Orthorhombic Ti2VCo3Si3 from first principles

The starting structure is that of TiRuGe (Ima2), with Ru replaced by Co, Ge replaced by Si, and the Ti on one of its sites replaced by V.

VASP relaxed the atoms and the lattice in PBE, with PBE PAW potentials (Si, Ti_pv, V_pv, Co), a 520 eV cutoff, Gaussian smearing of 0.1 eV and 6×6×6 k-points along the computed cell's own vectors. The spins are collinear and spin–orbit coupling is left out, so no moment has an orbital part. An atom's moment is the part within a sphere round it, so the atoms' moments needn't add up to the cell's. In a test, such moments on V to Ni lay typically 0.2 to 0.4 μB from measured ordered moments.

Computing times, on virtual CPUs of a shared Intel Xeon server
Method | k-points | Work | Runs | Total CPU time
PBE (VASP) | 6×6×6 | 1 cell of 18 atoms, relaxed | 7 | 5.7 h
A total includes any relaxation, mostly from another method's geometry, and further runs for band edges, spin states, other properties or references, whose cells and meshes can differ.

The PBE formation energy is against the pure elements, each relaxed by the same method, and has no fitted corrections. In a test on known compounds, such values lay typically 0.05 eV per atom from measured enthalpies, and over 0.18 in one case of ten. It doesn't show whether the crystal is stable against other compounds.

The crystal is orthorhombic (Amm2). Its 18-atom cell in POSCAR format:
Ti2VCo3Si3
1.0
-3.6487 5.1376 3.0431
3.6487 -5.1376 3.0431
3.6487 5.1376 -3.0431
Si Ti V Co
6 4 2 6
Direct
0.9909 0.2409 0.25
0.9909 0.7409 0.75
0.6676 0.5063 0.1613
0.345 0.5063 0.8387
0.6676 0.0063 0.6613
0.345 0.0063 0.3387
0.4342 0.471 0.4632
0.0078 0.971 0.5368
0.0078 0.471 0.0368
0.4342 0.971 0.9632
0.5789 0.8289 0.25
0.5789 0.3289 0.75
0.2412 0.2412 0
0.2412 0.7412 0.5
0.7576 0.3818 0.3758
0.0059 0.3818 0.6242
0.7576 0.8818 0.8758
0.0059 0.8818 0.1242

Spin moments in μB, in the same order of atoms:
PBE: 0.00 0.00 −0.01 −0.01 −0.01 −0.01 −0.03 −0.03 −0.03 −0.03 0.54 0.54 0.38 0.38 0.17 0.17 0.17 0.17

Property | Method and value
Net spin moment of the 18-atom cell | PBE gives 2.39 μB
Formation energy | PBE gives −0.708 eV/atom
Volume | PBE gives 12.68 Å³ per atom

In PBE the state given has parallel spins, and no gap or one of under 0.1 eV. Its spins started with sizes of 2.5 μB on V and 2.5 μB on Co. The crystal was first relaxed from a start with parallel spins, and two other patterns of signs were then tried at that geometry. Both ended with much the same moments as the first. An order that wasn't tried may lie lower. The relaxation kept the symmetry of the atoms and their starting spins. Any distortions of under 0.02 Å were then averaged out. The crystal started in the space group Ima2 and ended in Amm2.